Relaxed structures: CsRbCu4Cl4I2

In CsRbCu4Cl4I2, every Cs atom was replaced by Na, K or Tl. Each began in the structure of CsRbCu4Cl4I2, and the atoms and the lattice relaxed within its symmetry.

CsRbCu4Cl4I2 (Pm), relaxed in HSE06 (VASP):
{"group": "Pm", "cell": {"a": 7.637, "b": 5.599, "c": 8.889, "beta": 110.91}, "sites": [["Cl", "1a", 0.1115, 0, 0.7355], ["Cl", "1a", 0.6294, 0, 0.3765], ["Cl", "1b", 0.3868, 0.5, 0.6319], ["Cl", "1b", 0.881, 0.5, 0.2695], ["Cs", "1a", 0.1726, 0, 0.3666], ["Cu", "2c", 0.3786, 0.248, 0.8428], ["Cu", "2c", 0.618, 0.2461, 0.1562], ["I", "1a", 0.6971, 0, 0.9311], ["I", "1b", 0.3035, 0.5, 0.0693], ["Rb", "1b", 0.8249, 0.5, 0.6217]]}

CsRbCu4Cl4I2 (Pm), relaxed in PBEsol (GPAW):
{"group": "Pm", "cell": {"a": 7.469, "b": 5.328, "c": 8.716, "beta": 110.88}, "sites": [["Cl", "1a", 0.1095, 0, 0.7361], ["Cl", "1a", 0.6323, 0, 0.3784], ["Cl", "1b", 0.384, 0.5, 0.6299], ["Cl", "1b", 0.8819, 0.5, 0.2667], ["Cs", "1a", 0.1751, 0, 0.3684], ["Cu", "2c", 0.3857, 0.2481, 0.8507], ["Cu", "2c", 0.6104, 0.2464, 0.1488], ["I", "1a", 0.7128, 0, 0.9266], ["I", "1b", 0.287, 0.5, 0.0731], ["Rb", "1b", 0.8252, 0.5, 0.6219]]}

CsRbCu4Cl4I2 (Pm), relaxed in r2SCAN (VASP):
{"group": "Pm", "cell": {"a": 7.589, "b": 5.432, "c": 8.739, "beta": 111.06}, "sites": [["Cl", "1a", 0.1122, 0, 0.7363], ["Cl", "1a", 0.6337, 0, 0.3801], ["Cl", "1b", 0.3818, 0.5, 0.6301], ["Cl", "1b", 0.8765, 0.5, 0.2664], ["Cs", "1a", 0.1726, 0, 0.3637], ["Cu", "2c", 0.3865, 0.2448, 0.8505], ["Cu", "2c", 0.6107, 0.2427, 0.1489], ["I", "1a", 0.7085, 0, 0.9249], ["I", "1b", 0.2945, 0.5, 0.0731], ["Rb", "1b", 0.826, 0.5, 0.6266]]}

CsRbCu4Cl4I2 (Pm), relaxed in SG4 (VASP):
{"group": "Pm", "cell": {"a": 7.595, "b": 5.318, "c": 8.866, "beta": 111.59}, "sites": [["Cl", "1a", 0.1143, 0, 0.735], ["Cl", "1a", 0.6276, 0, 0.3722], ["Cl", "1b", 0.3878, 0.5, 0.6357], ["Cl", "1b", 0.8783, 0.5, 0.2679], ["Cs", "1a", 0.1759, 0, 0.3701], ["Cu", "2c", 0.3865, 0.2486, 0.8519], ["Cu", "2c", 0.6097, 0.2474, 0.1477], ["I", "1a", 0.7064, 0, 0.9319], ["I", "1b", 0.2929, 0.5, 0.0687], ["Rb", "1b", 0.8245, 0.5, 0.619]]}

RbNaCu4Cl4I2 (Pm), relaxed in PBEsol (GPAW):
{"group": "Pm", "cell": {"a": 7.165, "b": 5.151, "c": 8.598, "beta": 111.08}, "sites": [["Cl", "1a", 0.1058, 0, 0.6983], ["Cl", "1a", 0.5795, 0, 0.372], ["Cl", "1b", 0.3764, 0.5, 0.6088], ["Cl", "1b", 0.9007, 0.5, 0.2818], ["Cu", "2c", 0.3909, 0.2522, 0.8466], ["Cu", "2c", 0.6121, 0.2506, 0.1537], ["I", "1a", 0.7322, 0, 0.9332], ["I", "1b", 0.2628, 0.5, 0.0581], ["Na", "1a", 0.2146, 0, 0.4249], ["Rb", "1b", 0.8222, 0.5, 0.6223]]}

RbNaCu4Cl4I2 (Pm), relaxed in r2SCAN (VASP):
{"group": "Pm", "cell": {"a": 7.309, "b": 5.202, "c": 8.628, "beta": 111.2}, "sites": [["Cl", "1a", 0.1081, 0, 0.6952], ["Cl", "1a", 0.5803, 0, 0.3738], ["Cl", "1b", 0.3758, 0.5, 0.6059], ["Cl", "1b", 0.8954, 0.5, 0.2817], ["Cu", "2c", 0.3891, 0.2524, 0.8456], ["Cu", "2c", 0.6116, 0.2506, 0.154], ["I", "1a", 0.7235, 0, 0.9307], ["I", "1b", 0.2677, 0.5, 0.0578], ["Na", "1a", 0.2253, 0, 0.4292], ["Rb", "1b", 0.8226, 0.5, 0.6262]]}

RbNaCu4Cl4I2 (Pm), relaxed in SG4 (VASP):
{"group": "Pm", "cell": {"a": 7.262, "b": 5.16, "c": 8.678, "beta": 111.25}, "sites": [["Cl", "1a", 0.1088, 0, 0.7], ["Cl", "1a", 0.5787, 0, 0.3678], ["Cl", "1b", 0.3784, 0.5, 0.6125], ["Cl", "1b", 0.8943, 0.5, 0.2787], ["Cu", "2c", 0.3897, 0.2519, 0.8472], ["Cu", "2c", 0.6107, 0.2507, 0.1519], ["I", "1a", 0.7229, 0, 0.9338], ["I", "1b", 0.2695, 0.5, 0.056], ["Na", "1a", 0.2247, 0, 0.4328], ["Rb", "1b", 0.8218, 0.5, 0.6201]]}

RbKCu4Cl4I2 (Pm), relaxed in PBEsol (GPAW):
{"group": "Pm", "cell": {"a": 7.268, "b": 5.203, "c": 8.691, "beta": 111.29}, "sites": [["Cl", "1a", 0.1067, 0, 0.7175], ["Cl", "1a", 0.6053, 0, 0.3742], ["Cl", "1b", 0.3803, 0.5, 0.6194], ["Cl", "1b", 0.8989, 0.5, 0.2791], ["Cu", "2c", 0.3901, 0.2514, 0.849], ["Cu", "2c", 0.6132, 0.2502, 0.1515], ["I", "1a", 0.7284, 0, 0.9335], ["I", "1b", 0.2728, 0.5, 0.0654], ["K", "1a", 0.178, 0, 0.3874], ["Rb", "1b", 0.8229, 0.5, 0.6224]]}

RbKCu4Cl4I2 (Pm), relaxed in r2SCAN (VASP):
{"group": "Pm", "cell": {"a": 7.389, "b": 5.257, "c": 8.724, "beta": 111.38}, "sites": [["Cl", "1a", 0.1105, 0, 0.716], ["Cl", "1a", 0.6061, 0, 0.3756], ["Cl", "1b", 0.3805, 0.5, 0.6185], ["Cl", "1b", 0.8952, 0.5, 0.28], ["Cu", "2c", 0.3905, 0.2517, 0.8491], ["Cu", "2c", 0.6121, 0.2503, 0.1516], ["I", "1a", 0.7233, 0, 0.9331], ["I", "1b", 0.2772, 0.5, 0.066], ["K", "1a", 0.1779, 0, 0.3829], ["Rb", "1b", 0.8241, 0.5, 0.6267]]}

RbKCu4Cl4I2 (Pm), relaxed in SG4 (VASP):
{"group": "Pm", "cell": {"a": 7.345, "b": 5.209, "c": 8.856, "beta": 111.85}, "sites": [["Cl", "1a", 0.1097, 0, 0.7184], ["Cl", "1a", 0.6027, 0, 0.3671], ["Cl", "1b", 0.3837, 0.5, 0.6267], ["Cl", "1b", 0.8953, 0.5, 0.2786], ["Cu", "2c", 0.3905, 0.2511, 0.8506], ["Cu", "2c", 0.6126, 0.2501, 0.1496], ["I", "1a", 0.7228, 0, 0.938], ["I", "1b", 0.2786, 0.5, 0.0606], ["K", "1a", 0.179, 0, 0.3916], ["Rb", "1b", 0.822, 0.5, 0.6187]]}

RbTlCu4Cl4I2 (Pm), relaxed in PBEsol (GPAW):
{"group": "Pm", "cell": {"a": 7.351, "b": 5.209, "c": 8.437, "beta": 110.74}, "sites": [["Cl", "1a", 0.1112, 0, 0.714], ["Cl", "1a", 0.6112, 0, 0.3865], ["Cl", "1b", 0.3779, 0.5, 0.6104], ["Cl", "1b", 0.8932, 0.5, 0.2775], ["Cu", "2c", 0.3907, 0.2516, 0.8469], ["Cu", "2c", 0.6122, 0.2499, 0.1563], ["I", "1a", 0.7232, 0, 0.9291], ["I", "1b", 0.2776, 0.5, 0.073], ["Rb", "1b", 0.8257, 0.5, 0.6315], ["Tl", "1a", 0.1741, 0, 0.3716]]}

RbTlCu4Cl4I2 (Pm), relaxed in r2SCAN (VASP):
{"group": "Pm", "cell": {"a": 7.468, "b": 5.286, "c": 8.556, "beta": 111.04}, "sites": [["Cl", "1a", 0.1137, 0, 0.7145], ["Cl", "1a", 0.613, 0, 0.3844], ["Cl", "1b", 0.3787, 0.5, 0.613], ["Cl", "1b", 0.889, 0.5, 0.2778], ["Cu", "2c", 0.391, 0.2517, 0.8474], ["Cu", "2c", 0.6116, 0.2491, 0.1551], ["I", "1a", 0.7179, 0, 0.9293], ["I", "1b", 0.2824, 0.5, 0.0706], ["Rb", "1b", 0.826, 0.5, 0.633], ["Tl", "1a", 0.1741, 0, 0.3725]]}

RbTlCu4Cl4I2 (Pm), relaxed in SG4 (VASP):
{"group": "Pm", "cell": {"a": 7.412, "b": 5.213, "c": 8.552, "beta": 111.18}, "sites": [["Cl", "1a", 0.1135, 0, 0.7156], ["Cl", "1a", 0.6101, 0, 0.3806], ["Cl", "1b", 0.3788, 0.5, 0.6157], ["Cl", "1b", 0.8914, 0.5, 0.2764], ["Cu", "2c", 0.391, 0.2516, 0.8482], ["Cu", "2c", 0.6126, 0.2499, 0.1547], ["I", "1a", 0.718, 0, 0.9321], ["I", "1b", 0.2835, 0.5, 0.0699], ["Rb", "1b", 0.824, 0.5, 0.6282], ["Tl", "1a", 0.1735, 0, 0.3758]]}
